Relaxed structures: Mg2TiSiO6

One point defect at a time was put into Mg2TiSiO6: O vacancy (next to 1 Si); Mg vacancy (6-fold site). The perfect cell has 30 atoms. Its lattice was held, and the atoms relaxed.

A neutral O vacancy (next to 1 Si) in Mg2TiSiO6 (Cm), 30-atom cell, relaxed in PBE (VASP):
29
Lattice="-1.4674 0 6.3038 -5.5751 -4.349 0.225 5.5751 -4.349 -0.225" pbc="T T T"
O 2.018 -6.089 0.892
O 2.018 -2.609 0.892
Mg 3.94 -4.349 0.989
O -3.643 -4.349 1.143
Mg -1.687 -5.838 1.188
Mg -1.687 -2.86 1.188
O -0.367 -7.23 1.349
O -0.367 -1.468 1.349
Si 1.198 -7.276 1.918
Si 1.198 -1.423 1.918
Si 1.031 -4.349 2.157
O 2.854 -4.349 2.731
O -2.482 -5.777 3.054
O -2.482 -2.921 3.054
O 0.939 -5.876 3.176
O 0.939 -2.822 3.176
O -4.586 -4.349 3.317
Ti -2.667 -7.235 4.338
Ti -2.586 -4.349 4.34
Ti -2.667 -1.463 4.338
O -1 -7.287 4.849
O -1 -1.411 4.849
O -0.962 -4.349 5.019
Mg 0.292 -5.837 5.224
O 2.006 -4.349 5.247
Mg 0.292 -2.861 5.224
Mg -5.235 -4.349 5.357
O -3.494 -5.767 5.453
O -3.494 -2.931 5.453

A neutral Mg vacancy (6-fold site) in Mg2TiSiO6 (Cm), 30-atom cell, spin-polarized, relaxed in PBE (VASP):
29
Lattice="-1.4674 0 6.3038 -5.5751 -4.349 0.225 5.5751 -4.349 -0.225" pbc="T T T"
O 1.885 -5.812 0.91
Mg 4.014 -4.349 0.937
O 1.885 -2.886 0.91
Mg -1.63 -5.796 1.231
Mg -1.63 -2.902 1.231
O -3.663 -4.349 1.268
O -0.336 -7.227 1.385
O -0.328 -4.349 1.373
O -0.336 -1.471 1.385
Si 1.222 -7.157 1.984
Si 1.241 -4.349 2.002
Si 1.222 -1.541 1.984
O 2.941 -4.349 2.708
O -2.649 -5.821 3.006
O -2.649 -2.878 3.006
O 0.909 -5.775 3.122
O 0.909 -2.924 3.122
O -4.578 -4.349 3.243
Ti -2.589 -7.266 4.369
Ti -2.589 -1.432 4.369
Ti -2.769 -4.349 4.507
O -0.968 -7.299 4.828
O -0.968 -1.399 4.828
O -1.041 -4.349 4.882
Mg 0.299 -5.879 5.155
O 2.047 -4.349 5.241
Mg 0.299 -2.819 5.155
O -3.438 -5.867 5.504
O -3.438 -2.831 5.504
